Relaxed structures: Cr4GeC2As

In Cr4GeC2As, one C atom in 8 was replaced by N, Si or P. All runs used one cell of 32 atoms, in which the atoms and the lattice relaxed.

Cr4GeC2As (P-6m2), spin-polarized, relaxed in PBEsol:
{"group": "P-6m2", "cell": {"a": 2.936, "c": 11.655}, "sites": [["As", "1d", "1/3", "2/3", 0.5], ["C", "2i", "2/3", "1/3", 0.2525], ["Cr", "2g", 0, 0, 0.3395], ["Cr", "2h", "1/3", "2/3", 0.1671], ["Ge", "1a", 0, 0, 0]]}

Cr4GeC2As (P-6m2), spin-polarized, relaxed in r2SCAN (doubtful):
{"group": "P-6m2", "cell": {"a": 3.045, "c": 11.861}, "sites": [["As", "1d", "1/3", "2/3", 0.5], ["C", "2i", "2/3", "1/3", 0.2536], ["Cr", "2g", 0, 0, 0.3453], ["Cr", "2h", "1/3", "2/3", 0.1648], ["Ge", "1a", 0, 0, 0]]}

N substituting for C in Cr4GeC2As (P-6m2), 1 in 8, spin-polarized, relaxed in PBEsol (doubtful):
{"group": "P3m1", "cell": {"a": 5.876, "c": 11.633}, "sites": [["As", "1b", "1/3", "2/3", 0.4993], ["As", "3d", 0.3332, 0.1666, 0.5], ["C", "1a", 0, 0, 0.7475], ["C", "3d", 0, 0.5, 0.7476], ["C", "3d", 0, 0.5, 0.2525], ["Cr", "1b", "1/3", "2/3", 0.1668], ["Cr", "1b", "1/3", "2/3", 0.8328], ["Cr", "1c", "2/3", "1/3", 0.3398], ["Cr", "1c", "2/3", "1/3", 0.6606], ["Cr", "3d", 0.1655, 0.331, 0.3383], ["Cr", "3d", 0.1668, 0.3337, 0.6602], ["Cr", "3d", 0.3303, 0.1652, 0.1684], ["Cr", "3d", 0.3335, 0.1667, 0.833], ["Ge", "1c", "2/3", "1/3", 0.0007], ["Ge", "3d", 0.1665, 0.3331, 0], ["N", "1a", 0, 0, 0.2523]]}

N substituting for C in Cr4GeC2As (P-6m2), 1 in 8, spin-polarized, relaxed in HSE06 (doubtful):
{"group": "P3m1", "cell": {"a": 6.172, "c": 12.112}, "sites": [["As", "1b", "1/3", "2/3", 0.4998], ["As", "3d", 0.3343, 0.1671, 0.5003], ["C", "1a", 0, 0, 0.7457], ["C", "3d", 0.0001, 0.5, 0.2547], ["C", "3d", 0.5001, 0.0002, 0.7456], ["Cr", "1b", "1/3", "2/3", 0.1688], ["Cr", "1b", "1/3", "2/3", 0.8335], ["Cr", "1c", "2/3", "1/3", 0.3444], ["Cr", "1c", "2/3", "1/3", 0.6544], ["Cr", "3d", 0.1657, 0.3314, 0.3483], ["Cr", "3d", 0.1664, 0.3327, 0.6536], ["Cr", "3d", 0.3314, 0.1657, 0.164], ["Cr", "3d", 0.3332, 0.1666, 0.8346], ["Ge", "1c", "2/3", "1/3", 0.9988], ["Ge", "3d", 0.1691, 0.3381, 0.9997], ["N", "1a", 0, 0, 0.2524]]}

Si substituting for C in Cr4GeC2As (P-6m2), 1 in 8, spin-polarized, relaxed in PBEsol:
{"group": "P3m1", "cell": {"a": 6.032, "c": 11.455}, "sites": [["As", "1b", "1/3", "2/3", 0.5107], ["As", "3d", 0.3301, 0.1651, 0.4998], ["C", "1a", 0, 0, 0.7491], ["C", "3d", 0.0002, 0.5001, 0.2515], ["C", "3d", 0.0006, 0.5003, 0.7466], ["Cr", "1b", "1/3", "2/3", 0.1618], ["Cr", "1b", "1/3", "2/3", 0.8303], ["Cr", "1c", "2/3", "1/3", 0.345], ["Cr", "1c", "2/3", "1/3", 0.6616], ["Cr", "3d", 0.1634, 0.3268, 0.6623], ["Cr", "3d", 0.192, 0.384, 0.3474], ["Cr", "3d", 0.3314, 0.1657, 0.8316], ["Cr", "3d", 0.3756, 0.1878, 0.1598], ["Ge", "1c", "2/3", "1/3", 0.9913], ["Ge", "3d", 0.1666, 0.3331, 0.9983], ["Si", "1a", 0, 0, 0.258]]}

Si substituting for C in Cr4GeC2As (P-6m2), 1 in 8, spin-polarized, relaxed in r2SCAN (doubtful):
{"group": "P3m1", "cell": {"a": 6.2, "c": 11.74}, "sites": [["As", "1b", "1/3", "2/3", 0.5058], ["As", "3d", 0.3257, 0.1629, 0.4909], ["C", "1a", 0, 0, 0.7468], ["C", "3d", 0.0014, 0.5007, 0.2523], ["C", "3d", 0.5003, 0.0007, 0.7448], ["Cr", "1b", "1/3", "2/3", 0.1628], ["Cr", "1b", "1/3", "2/3", 0.8327], ["Cr", "1c", "2/3", "1/3", 0.3507], ["Cr", "1c", "2/3", "1/3", 0.6533], ["Cr", "3d", 0.1639, 0.3278, 0.6535], ["Cr", "3d", 0.1955, 0.3911, 0.3481], ["Cr", "3d", 0.3337, 0.1668, 0.8347], ["Cr", "3d", 0.355, 0.1775, 0.1655], ["Ge", "1c", "2/3", "1/3", 0.9966], ["Ge", "3d", 0.1649, 0.3298, 0.0007], ["Si", "1a", 0, 0, 0.2794]]}

Si substituting for C in Cr4GeC2As (P-6m2), 1 in 8, spin-polarized, relaxed in HSE06 (doubtful):
{"group": "P3m1", "cell": {"a": 6.313, "c": 12.006}, "sites": [["As", "1b", "1/3", "2/3", 0.5077], ["As", "3d", 0.3317, 0.1659, 0.4998], ["C", "1a", 0, 0, 0.7449], ["C", "3d", 0, 0.5, 0.2561], ["C", "3d", 0.5001, 0.0002, 0.7444], ["Cr", "1b", "1/3", "2/3", 0.1651], ["Cr", "1b", "1/3", "2/3", 0.8315], ["Cr", "1c", "2/3", "1/3", 0.3509], ["Cr", "1c", "2/3", "1/3", 0.6524], ["Cr", "3d", 0.1657, 0.3314, 0.6525], ["Cr", "3d", 0.1813, 0.3626, 0.3547], ["Cr", "3d", 0.3329, 0.1665, 0.8317], ["Cr", "3d", 0.3659, 0.1829, 0.1611], ["Ge", "1c", "2/3", "1/3", 0.9932], ["Ge", "3d", 0.164, 0.3279, 0.9996], ["Si", "1a", 0, 0, 0.2549]]}

P substituting for C in Cr4GeC2As (P-6m2), 1 in 8, spin-polarized, relaxed in PBEsol (doubtful):
{"group": "P3m1", "cell": {"a": 6.02, "c": 11.481}, "sites": [["As", "1b", "1/3", "2/3", 0.5081], ["As", "3d", 0.3309, 0.1655, 0.5007], ["C", "1a", 0, 0, 0.7479], ["C", "3d", 0.0003, 0.5002, 0.7469], ["C", "3d", 0.5001, 0.0002, 0.2514], ["Cr", "1b", "1/3", "2/3", 0.1607], ["Cr", "1b", "1/3", "2/3", 0.831], ["Cr", "1c", "2/3", "1/3", 0.3457], ["Cr", "1c", "2/3", "1/3", 0.6614], ["Cr", "3d", 0.165, 0.33, 0.6618], ["Cr", "3d", 0.1895, 0.3789, 0.3445], ["Cr", "3d", 0.3315, 0.1657, 0.831], ["Cr", "3d", 0.3663, 0.1832, 0.1627], ["Ge", "1c", "2/3", "1/3", 0.9939], ["Ge", "3d", 0.1661, 0.3321, 0.998], ["P", "1a", 0, 0, 0.2601]]}

P substituting for C in Cr4GeC2As (P-6m2), 1 in 8, spin-polarized, relaxed in r2SCAN (doubtful):
{"group": "P3m1", "cell": {"a": 6.181, "c": 11.797}, "sites": [["As", "1b", "1/3", "2/3", 0.503], ["As", "3d", 0.327, 0.1635, 0.4937], ["C", "1a", 0, 0, 0.7467], ["C", "3d", 0.0009, 0.5004, 0.2524], ["C", "3d", 0.5002, 0.0003, 0.7452], ["Cr", "1b", "1/3", "2/3", 0.164], ["Cr", "1b", "1/3", "2/3", 0.8328], ["Cr", "1c", "2/3", "1/3", 0.3521], ["Cr", "1c", "2/3", "1/3", 0.6537], ["Cr", "3d", 0.1647, 0.3294, 0.6542], ["Cr", "3d", 0.1919, 0.3837, 0.3475], ["Cr", "3d", 0.3334, 0.1667, 0.8346], ["Cr", "3d", 0.3524, 0.1762, 0.1657], ["Ge", "1c", "2/3", "1/3", 0.9965], ["Ge", "3d", 0.1661, 0.3322, 0.9995], ["P", "1a", 0, 0, 0.2732]]}

P substituting for C in Cr4GeC2As (P-6m2), 1 in 8, spin-polarized, relaxed in HSE06 (doubtful):
{"group": "P3m1", "cell": {"a": 6.293, "c": 12.016}, "sites": [["As", "1b", "1/3", "2/3", 0.5077], ["As", "3d", 0.3331, 0.1666, 0.5006], ["C", "1a", 0, 0, 0.7457], ["C", "3d", 0.0001, 0.5001, 0.2557], ["C", "3d", 0.5002, 0.0004, 0.7451], ["Cr", "1b", "1/3", "2/3", 0.1651], ["Cr", "1b", "1/3", "2/3", 0.832], ["Cr", "1c", "2/3", "1/3", 0.3486], ["Cr", "1c", "2/3", "1/3", 0.6536], ["Cr", "3d", 0.1658, 0.3315, 0.653], ["Cr", "3d", 0.1794, 0.3588, 0.3535], ["Cr", "3d", 0.3324, 0.1662, 0.833], ["Cr", "3d", 0.3609, 0.1805, 0.16], ["Ge", "1c", "2/3", "1/3", 0.9934], ["Ge", "3d", 0.167, 0.334, 0.9992], ["P", "1a", 0, 0, 0.2544]]}
